Relaxed structures: SrSnTe2

In SrSnTe2, every Sr atom was replaced by Ca or Ba. Each began in the structure of SrSnTe2, and the atoms and the lattice relaxed within its symmetry.

SrSnTe2 (R-3m), relaxed in PBEsol (VASP):
{"group": "R-3m", "cell": {"a": 4.564, "c": 22.659}, "sites": [["Sn", "3b", 0, 0, 0.5], ["Sr", "3a", 0, 0, 0], ["Te", "6c", 0, 0, 0.246]]}

SrSnTe2 (R-3m), relaxed in HSEsol (VASP):
{"group": "R-3m", "cell": {"a": 4.565, "c": 22.656}, "sites": [["Sn", "3b", 0, 0, 0.5], ["Sr", "3a", 0, 0, 0], ["Te", "6c", 0, 0, 0.2459]]}

SrSnTe2 (R-3m), relaxed in HSE06 (VASP):
{"group": "R-3m", "cell": {"a": 4.622, "c": 22.869}, "sites": [["Sn", "3b", 0, 0, 0.5], ["Sr", "3a", 0, 0, 0], ["Te", "6c", 0, 0, 0.246]]}

SrSnTe2 (R-3m), relaxed in LDA (SIESTA):
{"group": "R-3m", "cell": {"a": 4.523, "c": 22.453}, "sites": [["Sn", "3b", 0, 0, 0.5], ["Sr", "3a", 0, 0, 0], ["Te", "6c", 0, 0, 0.2469]]}

CaSnTe2 (R-3m), relaxed in PBEsol (VASP):
{"group": "R-3m", "cell": {"a": 4.456, "c": 22.104}, "sites": [["Ca", "3a", 0, 0, 0], ["Sn", "3b", 0, 0, 0.5], ["Te", "6c", 0, 0, 0.2503]]}

CaSnTe2 (R-3m), relaxed in HSE06 (VASP):
{"group": "R-3m", "cell": {"a": 4.512, "c": 22.32}, "sites": [["Ca", "3a", 0, 0, 0], ["Sn", "3b", 0, 0, 0.5], ["Te", "6c", 0, 0, 0.2501]]}

CaSnTe2 (R-3m), relaxed in LDA (SIESTA):
{"group": "R-3m", "cell": {"a": 4.416, "c": 21.907}, "sites": [["Ca", "3a", 0, 0, 0], ["Sn", "3b", 0, 0, 0.5], ["Te", "6c", 0, 0, 0.2515]]}

BaSnTe2 (R-3m), relaxed in PBEsol (VASP):
{"group": "R-3m", "cell": {"a": 4.668, "c": 23.259}, "sites": [["Ba", "3a", 0, 0, 0], ["Sn", "3b", 0, 0, 0.5], ["Te", "6c", 0, 0, 0.2422]]}

BaSnTe2 (R-3m), relaxed in HSEsol (VASP):
{"group": "R-3m", "cell": {"a": 4.672, "c": 23.278}, "sites": [["Ba", "3a", 0, 0, 0], ["Sn", "3b", 0, 0, 0.5], ["Te", "6c", 0, 0, 0.242]]}

BaSnTe2 (R-3m), relaxed in HSE06 (VASP):
{"group": "R-3m", "cell": {"a": 4.735, "c": 23.471}, "sites": [["Ba", "3a", 0, 0, 0], ["Sn", "3b", 0, 0, 0.5], ["Te", "6c", 0, 0, 0.2421]]}

BaSnTe2 (R-3m), relaxed in LDA (SIESTA):
{"group": "R-3m", "cell": {"a": 4.638, "c": 22.978}, "sites": [["Ba", "3a", 0, 0, 0], ["Sn", "3b", 0, 0, 0.5], ["Te", "6c", 0, 0, 0.2426]]}

BaSnTe2 (R-3m), held on the lattice of SrSnTe2, relaxed in PBEsol (VASP):
{"group": "R-3m", "cell": {"a": 4.564, "c": 22.659}, "sites": [["Ba", "3a", 0, 0, 0], ["Sn", "3b", 0, 0, 0.5], ["Te", "6c", 0, 0, 0.2422]]}

BaSnTe2 (R-3m), held on the lattice of SrSnTe2, relaxed in r2SCAN (VASP):
{"group": "R-3m", "cell": {"a": 4.635, "c": 22.904}, "sites": [["Ba", "3a", 0, 0, 0], ["Sn", "3b", 0, 0, 0.5], ["Te", "6c", 0, 0, 0.2421]]}

BaSnTe2 (R-3m), held on the lattice of SrSnTe2, relaxed in HSE06 (VASP):
{"group": "R-3m", "cell": {"a": 4.622, "c": 22.87}, "sites": [["Ba", "3a", 0, 0, 0], ["Sn", "3b", 0, 0, 0.5], ["Te", "6c", 0, 0, 0.2421]]}

BaSnTe2 (R-3m), held on the lattice of SrSnTe2, relaxed in LDA (SIESTA):
{"group": "R-3m", "cell": {"a": 4.523, "c": 22.453}, "sites": [["Ba", "3a", 0, 0, 0], ["Sn", "3b", 0, 0, 0.5], ["Te", "6c", 0, 0, 0.2427]]}
